Relaxed structures: MgSc2S4

Shear strain was applied to MgSc2S4 between [11-20] and [1-100]. The strain is the decrease of the right angle between them, in hundredths of a radian. Only the atoms relaxed in the strained cells.

MgSc2S4 (R-3m), relaxed in r2SCAN+D3(BJ) (VASP):
{"group": "R-3m", "cell": {"a": 3.988, "c": 35.853}, "sites": [["Mg", "3a", 0, 0, 0], ["S", "6c", 0, 0, 0.1262], ["S", "6c", 0, 0, 0.2972], ["Sc", "6c", 0, 0, 0.2319]]}

MgSc2S4 (R-3m), +1.8% shear strain between [11-20] and [1-100], relaxed in r2SCAN+D3(BJ) (VASP):
{"group": "P-1", "cell": {"a": 3.959, "b": 3.99, "c": 12.16, "alpha": 80.66, "beta": 80.68, "gamma": 60.78}, "sites": [["Mg", "1a", 0, 0, 0], ["S", "2i", 0.1262, 0.1317, 0.6213], ["S", "2i", 0.2973, 0.2977, 0.1084], ["Sc", "2i", 0.232, 0.2307, 0.3044]]}

MgSc2S4 (R-3m), +1.8% shear strain between [11-20] and [1-100], relaxed in rev-vdW-DF2 (VASP):
{"group": "P-1", "cell": {"a": 3.994, "b": 4.026, "c": 11.923, "alpha": 80.38, "beta": 80.41, "gamma": 60.78}, "sites": [["Mg", "1a", 0, 0, 0], ["S", "2i", 0.1277, 0.1334, 0.6173], ["S", "2i", 0.2966, 0.297, 0.1106], ["Sc", "2i", 0.2296, 0.2281, 0.3111]]}

MgSc2S4 (R-3m), +3.6% shear strain between [11-20] and [1-100], relaxed in r2SCAN+D3(BJ) (VASP):
{"group": "P-1", "cell": {"a": 3.928, "b": 3.99, "c": 12.157, "alpha": 80.75, "beta": 80.8, "gamma": 61.56}, "sites": [["Mg", "1a", 0, 0, 0], ["S", "2i", 0.1268, 0.138, 0.6214], ["S", "2i", 0.2976, 0.298, 0.1084], ["Sc", "2i", 0.2318, 0.2285, 0.3045]]}

MgSc2S4 (R-3m), +3.6% shear strain between [11-20] and [1-100], relaxed in rev-vdW-DF2 (VASP):
{"group": "P-1", "cell": {"a": 3.963, "b": 4.026, "c": 11.92, "alpha": 80.48, "beta": 80.53, "gamma": 61.56}, "sites": [["Mg", "1a", 0, 0, 0], ["S", "2i", 0.1284, 0.1388, 0.6173], ["S", "2i", 0.2969, 0.2973, 0.1106], ["Sc", "2i", 0.2293, 0.2269, 0.3112]]}

MgSc2S4 (R-3m), +5.4% shear strain between [11-20] and [1-100], relaxed in r2SCAN+D3(BJ) (VASP):
{"group": "P-1", "cell": {"a": 3.897, "b": 3.991, "c": 12.154, "alpha": 80.85, "beta": 80.93, "gamma": 62.34}, "sites": [["Mg", "1a", 0, 0, 0], ["S", "2i", 0.1279, 0.1437, 0.6214], ["S", "2i", 0.2981, 0.2982, 0.1085], ["Sc", "2i", 0.2313, 0.2268, 0.3045]]}

MgSc2S4 (R-3m), +5.4% shear strain between [11-20] and [1-100], relaxed in rev-vdW-DF2 (VASP):
{"group": "P-1", "cell": {"a": 3.932, "b": 4.027, "c": 11.917, "alpha": 80.58, "beta": 80.66, "gamma": 62.34}, "sites": [["Mg", "1a", 0, 0, 0], ["S", "2i", 0.1293, 0.1442, 0.6173], ["S", "2i", 0.2973, 0.2976, 0.1107], ["Sc", "2i", 0.229, 0.2255, 0.3113]]}
